Relaxed structures: Sc9Al3N2

Biaxial strain was applied to Sc9Al3N2 in the (0001) plane. Positive strain is tensile. Indices refer to the conventional cell of the ordered crystal (P-3m1). The atoms and the rest of the lattice relaxed, so that the only stress is the imposed one.

Sc9Al3N2 (P-3m1), relaxed in PBEsol (VASP):
{"group": "P-3m1", "cell": {"a": 6.201, "c": 7.605}, "sites": [["Al", "1a", 0, 0, 0], ["Al", "2d", "1/3", "2/3", 0.6654], ["N", "2d", "1/3", "2/3", 0.1654], ["Sc", "3e", 0, 0.5, 0], ["Sc", "6i", 0.1694, 0.3389, 0.3298]]}

Sc9Al3N2 (P-3m1), -1.5% biaxial strain in the (0001) plane, relaxed in r2SCAN (VASP):
{"group": "P-3m1", "cell": {"a": 6.165, "c": 7.731}, "sites": [["Al", "1a", 0, 0, 0], ["Al", "2d", "1/3", "2/3", 0.6647], ["N", "2d", "1/3", "2/3", 0.1648], ["Sc", "3e", 0, 0.5, 0], ["Sc", "6i", 0.1687, 0.3374, 0.3301]]}

Sc9Al3N2 (P-3m1), -1.5% biaxial strain in the (0001) plane, relaxed in PBEsol (VASP):
{"group": "P-3m1", "cell": {"a": 6.108, "c": 7.655}, "sites": [["Al", "1a", 0, 0, 0], ["Al", "2d", "1/3", "2/3", 0.6656], ["N", "2d", "1/3", "2/3", 0.1659], ["Sc", "3e", 0, 0.5, 0], ["Sc", "6i", 0.1689, 0.3377, 0.3303]]}

Sc9Al3N2 (P-3m1), +1.5% biaxial strain in the (0001) plane, relaxed in r2SCAN (VASP):
{"group": "P-3m1", "cell": {"a": 6.353, "c": 7.638}, "sites": [["Al", "1a", 0, 0, 0], ["Al", "2d", "1/3", "2/3", 0.6641], ["N", "2d", "1/3", "2/3", 0.1638], ["Sc", "3e", 0, 0.5, 0], ["Sc", "6i", 0.1698, 0.3397, 0.3292]]}

Sc9Al3N2 (P-3m1), +1.5% biaxial strain in the (0001) plane, relaxed in PBEsol (VASP):
{"group": "P-3m1", "cell": {"a": 6.294, "c": 7.557}, "sites": [["Al", "1a", 0, 0, 0], ["Al", "2d", "1/3", "2/3", 0.6652], ["N", "2d", "1/3", "2/3", 0.1649], ["Sc", "3e", 0, 0.5, 0], ["Sc", "6i", 0.1701, 0.3402, 0.3294]]}

Sc9Al3N2 (P-3m1), +3% biaxial strain in the (0001) plane, relaxed in r2SCAN (VASP):
{"group": "P-3m1", "cell": {"a": 6.447, "c": 7.595}, "sites": [["Al", "1a", 0, 0, 0], ["Al", "2d", "1/3", "2/3", 0.664], ["N", "2d", "1/3", "2/3", 0.1634], ["Sc", "3e", 0, 0.5, 0], ["Sc", "6i", 0.1705, 0.341, 0.3289]]}

Sc9Al3N2 (P-3m1), +3% biaxial strain in the (0001) plane, relaxed in PBEsol (VASP):
{"group": "P-3m1", "cell": {"a": 6.387, "c": 7.511}, "sites": [["Al", "1a", 0, 0, 0], ["Al", "2d", "1/3", "2/3", 0.6651], ["N", "2d", "1/3", "2/3", 0.1644], ["Sc", "3e", 0, 0.5, 0], ["Sc", "6i", 0.1709, 0.3418, 0.3291]]}

Sc9Al3N2 (P-3m1), +3% biaxial strain in the (0001) plane, other dimensions held, relaxed in r2SCAN (VASP):
{"group": "P-3m1", "cell": {"a": 6.447, "c": 7.684}, "sites": [["Al", "1a", 0, 0, 0], ["Al", "2d", "1/3", "2/3", 0.6639], ["N", "2d", "1/3", "2/3", 0.163], ["Sc", "3e", 0, 0.5, 0], ["Sc", "6i", 0.1707, 0.3413, 0.3284]]}

Sc9Al3N2 (P-3m1), +3% biaxial strain in the (0001) plane, other dimensions held, relaxed in PBEsol (VASP):
{"group": "P-3m1", "cell": {"a": 6.387, "c": 7.605}, "sites": [["Al", "1a", 0, 0, 0], ["Al", "2d", "1/3", "2/3", 0.665], ["N", "2d", "1/3", "2/3", 0.164], ["Sc", "3e", 0, 0.5, 0], ["Sc", "6i", 0.1711, 0.3421, 0.3285]]}
